Relaxed structures: Na5AgAs2

In Na5AgAs2, a fraction x of the Ag atoms was replaced by Cu. Every composition used one cell of 16 atoms with 2 of these sites, and the atoms and the lattice relaxed.

Na5AgAs2 (C2/m), relaxed in r2SCAN (VASP):
{"group": "C2/m", "cell": {"a": 8.693, "b": 5.014, "c": 9.077, "beta": 108.57}, "sites": [["Ag", "2d", 0, 0.5, 0.5], ["As", "4i", 0.0967, 0.5, 0.7898], ["Na", "2a", 0, 0, 0], ["Na", "4i", 0.1199, 0, 0.3605], ["Na", "4i", 0.2168, 0.5, 0.1505]]}

Na5AgAs2 (C2/m), relaxed in PBEsol (VASP):
{"group": "C2/m", "cell": {"a": 8.714, "b": 5.039, "c": 9.027, "beta": 108.81}, "sites": [["Ag", "2d", 0, 0.5, 0.5], ["As", "4i", 0.0972, 0.5, 0.7899], ["Na", "2a", 0, 0, 0], ["Na", "4i", 0.1212, 0, 0.3647], ["Na", "4i", 0.2183, 0.5, 0.1562]]}

Na5AgAs2 (C2/m), relaxed in PBEsol+D3 (SIESTA):
{"group": "C2/m", "cell": {"a": 8.585, "b": 4.967, "c": 8.936, "beta": 108.68}, "sites": [["Ag", "2d", 0, 0.5, 0.5], ["As", "4i", 0.0986, 0.5, 0.7939], ["Na", "2a", 0, 0, 0], ["Na", "4i", 0.1217, 0, 0.3653], ["Na", "4i", 0.2194, 0.5, 0.1595]]}

Na10CuAgAs4 (P2/m), relaxed in PBEsol (VASP):
{"group": "P2/m", "cell": {"a": 8.71, "b": 5.032, "c": 8.869, "beta": 109.35}, "sites": [["Ag", "1g", 0.5, 0, 0.5], ["As", "2m", 0.4016, 0, 0.2054], ["As", "2n", 0.09, 0.5, 0.774], ["Cu", "1f", 0, 0.5, 0.5], ["Na", "1a", 0, 0, 0], ["Na", "1e", 0.5, 0.5, 0], ["Na", "2m", 0.1214, 0, 0.3755], ["Na", "2m", 0.2789, 0, 0.84], ["Na", "2n", 0.2184, 0.5, 0.1563], ["Na", "2n", 0.3717, 0.5, 0.6277]]}

Na10CuAgAs4 (P2/m), relaxed in PBEsol+D3 (SIESTA):
{"group": "P2/m", "cell": {"a": 8.582, "b": 4.951, "c": 8.77, "beta": 109.59}, "sites": [["Ag", "1g", 0.5, 0, 0.5], ["As", "2m", 0.4017, 0, 0.2006], ["As", "2n", 0.0895, 0.5, 0.7778], ["Cu", "1f", 0, 0.5, 0.5], ["Na", "1a", 0, 0, 0], ["Na", "1e", 0.5, 0.5, 0], ["Na", "2m", 0.1241, 0, 0.3756], ["Na", "2m", 0.2744, 0, 0.8327], ["Na", "2n", 0.2194, 0.5, 0.1584], ["Na", "2n", 0.3729, 0.5, 0.6278]]}

Na5CuAs2 (C2/m), relaxed in r2SCAN (VASP):
{"group": "C2/m", "cell": {"a": 8.681, "b": 5.003, "c": 8.698, "beta": 109.32}, "sites": [["As", "4i", 0.0933, 0.5, 0.7782], ["Cu", "2d", 0, 0.5, 0.5], ["Na", "2a", 0, 0, 0], ["Na", "4i", 0.1254, 0, 0.3809], ["Na", "4i", 0.2175, 0.5, 0.154]]}
